Relaxed structures: SiGe

Biaxial strain was applied to SiGe in the (001) plane. Positive strain is tensile. The atoms and the rest of the lattice relaxed, so that the only stress is the imposed one.

SiGe (Pmma), -0.5% biaxial strain in the (001) plane, relaxed in r2SCAN (VASP):
{"group": "Pmma", "cell": {"a": 3.901, "b": 3.906, "c": 5.563}, "sites": [["Ge", "2e", 0.25, 0, 0.1307], ["Si", "2f", 0.25, 0.5, 0.3801]]}

SiGe (Pmma), -0.5% biaxial strain in the (001) plane, relaxed in PBEsol (Quantum ESPRESSO):
{"group": "Pmma", "cell": {"a": 3.898, "b": 3.903, "c": 5.559}, "sites": [["Ge", "2e", 0.25, 0, 0.1308], ["Si", "2f", 0.25, 0.5, 0.3802]]}

SiGe (Pmma), -0.5% biaxial strain in the (001) plane, relaxed in LAK (VASP):
{"group": "Pmma", "cell": {"a": 3.945, "b": 3.955, "c": 5.637}, "sites": [["Ge", "2e", 0.25, 0, 0.1319], ["Si", "2f", 0.25, 0.5, 0.3816]]}

SiGe (Pmma), -1% biaxial strain in the (001) plane, relaxed in r2SCAN (VASP):
{"group": "Pmma", "cell": {"a": 3.882, "b": 3.887, "c": 5.583}, "sites": [["Ge", "2e", 0.25, 0, 0.1307], ["Si", "2f", 0.25, 0.5, 0.3801]]}

SiGe (Pmma), -1% biaxial strain in the (001) plane, relaxed in PBEsol (Quantum ESPRESSO):
{"group": "Pmma", "cell": {"a": 3.879, "b": 3.884, "c": 5.58}, "sites": [["Ge", "2e", 0.25, 0, 0.1308], ["Si", "2f", 0.25, 0.5, 0.3802]]}

SiGe (Pmma), -1% biaxial strain in the (001) plane, relaxed in PBE (VASP):
{"group": "Pmma", "cell": {"a": 3.925, "b": 3.935, "c": 5.653}, "sites": [["Ge", "2e", 0.25, 0, 0.1318], ["Si", "2f", 0.25, 0.5, 0.3815]]}

SiGe (Pmma), -1% biaxial strain in the (001) plane, relaxed in LAK (VASP):
{"group": "Pmma", "cell": {"a": 3.925, "b": 3.935, "c": 5.655}, "sites": [["Ge", "2e", 0.25, 0, 0.1319], ["Si", "2f", 0.25, 0.5, 0.3816]]}

SiGe (Pmma), -1.5% biaxial strain in the (001) plane, relaxed in r2SCAN (VASP):
{"group": "Pmma", "cell": {"a": 3.862, "b": 3.867, "c": 5.603}, "sites": [["Ge", "2e", 0.25, 0, 0.1307], ["Si", "2f", 0.25, 0.5, 0.3801]]}

SiGe (Pmma), -1.5% biaxial strain in the (001) plane, relaxed in PBEsol (Quantum ESPRESSO):
{"group": "Pmma", "cell": {"a": 3.859, "b": 3.864, "c": 5.601}, "sites": [["Ge", "2e", 0.25, 0, 0.1307], ["Si", "2f", 0.25, 0.5, 0.3801]]}

SiGe (Pmma), -1.5% biaxial strain in the (001) plane, relaxed in PBE (VASP):
{"group": "Pmma", "cell": {"a": 3.905, "b": 3.915, "c": 5.673}, "sites": [["Ge", "2e", 0.25, 0, 0.1317], ["Si", "2f", 0.25, 0.5, 0.3814]]}

SiGe (Pmma), -1.5% biaxial strain in the (001) plane, relaxed in LAK (VASP):
{"group": "Pmma", "cell": {"a": 3.905, "b": 3.915, "c": 5.673}, "sites": [["Ge", "2e", 0.25, 0, 0.1319], ["Si", "2f", 0.25, 0.5, 0.3816]]}

SiGe (Pmma), -1.5% biaxial strain in the (001) plane, other dimensions held, relaxed in r2SCAN (VASP):
{"group": "Pmma", "cell": {"a": 3.862, "b": 3.867, "c": 5.544}, "sites": [["Ge", "2e", 0.25, 0, 0.1307], ["Si", "2f", 0.25, 0.5, 0.3801]]}

SiGe (Pmma), -1.5% biaxial strain in the (001) plane, other dimensions held, relaxed in PBEsol (Quantum ESPRESSO):
{"group": "Pmma", "cell": {"a": 3.859, "b": 3.864, "c": 5.537}, "sites": [["Ge", "2e", 0.25, 0, 0.1308], ["Si", "2f", 0.25, 0.5, 0.3802]]}

SiGe (Pmma), -1.5% biaxial strain in the (001) plane, other dimensions held, relaxed in PBE (VASP):
{"group": "Pmma", "cell": {"a": 3.905, "b": 3.915, "c": 5.612}, "sites": [["Ge", "2e", 0.25, 0, 0.1318], ["Si", "2f", 0.25, 0.5, 0.3814]]}

SiGe (Pmma), -1.5% biaxial strain in the (001) plane, other dimensions held, relaxed in LAK (VASP):
{"group": "Pmma", "cell": {"a": 3.905, "b": 3.915, "c": 5.618}, "sites": [["Ge", "2e", 0.25, 0, 0.1319], ["Si", "2f", 0.25, 0.5, 0.3816]]}
